Triclinic TiCrCo10 from first principles

This crystal was modelled from CrCo5 (Cm) by replacing 50% of the Cr by Ti in an ordered pattern.

Structure relaxed by PBEsol in our DFT code. Relaxed separately: the machine-learned potential PET-OMat-S.

Computing times, on virtual CPUs of a shared AMD EPYC server
Method | k-points | One run
PBEsol (our DFT code) | 8×8×6 | 3.4 min on 4 CPUs
OFR2 (VASP) | 8×8×6 | not given
r2SCAN (VASP) | 8×8×6 | not given
PET-OMat-S | n/a | under 1 s on 1 CPU
One run is the wall time to compute the 12-atom cell from scratch, at fixed geometry with those k-points, plus any analysis of its bands, orbitals and charges, which differs between methods.

The spins were started parallel, and another order may lie lower.

The crystal is triclinic (P1). Its primitive cell in extended XYZ format, in Å:
12
Lattice="-4.5288 1.2479 0.0081 -0.0036 4.9786 -0.0038 1.4585 -2.486 -5.6528" pbc="T T T"
Ti 1.455 -2.481 -5.652
Cr -3.072 1.256 -5.644
Co 0.417 0.003 -3.456
Co 0.379 2.487 -3.414
Co -2.034 0.015 -3.737
Co -2.017 2.483 -3.754
Co -3.072 4.965 -1.584
Co -3.085 2.509 -1.592
Co -1.021 3.727 -1.914
Co -1.045 1.261 -1.905
Co -0.629 -1.228 -5.327
Co -0.7 1.228 -5.321

Property | Method and value
Formation energy (eV/atom) | PET-OMat-S gives −0.007
Volume per atom (Å³) | PET-OMat-S gives 11.11
Bulk modulus (GPa) | PET-OMat-S gives 166

r2SCAN in our DFT code has no result, as it relaxes the crystal to another structure. The hybrid HSE06 in our DFT code has no result, as its electronic state failed the program's own checks.

At 0 K, PET-OMat-S finds no imaginary vibration in a supercell of 48 atoms.